Relaxed structures: HfTiGe2Si2

Films of HfTiGe2Si2 with (110) faces were cut to different thicknesses. Each has the bulk's composition, and bare surfaces. Indices refer to the conventional cell of the ordered crystal (F222). The in-plane lattice was held at the bulk's, and all atoms relaxed.

The (110) surface of HfTiGe2Si2 (F222), 4.3 Å film, relaxed in PBEsol (GPAW):
12
Lattice="8.8465 0 0 0 4.9377 0 0 0 16.5547" pbc="T T F"
Ge 7.022 1.889 6.839
Si 8.313 4.285 7.016
Ge 3.415 0.635 7.113
Hf 0.869 1.854 7.505
Si 3.355 3.119 7.516
Ti 5.777 4.388 7.689
Ti 1.353 4.329 8.866
Si 7.778 0.661 9.039
Hf 5.292 1.926 9.05
Ge 7.838 3.145 9.442
Si 3.89 4.432 9.538
Ge 2.599 1.891 9.715
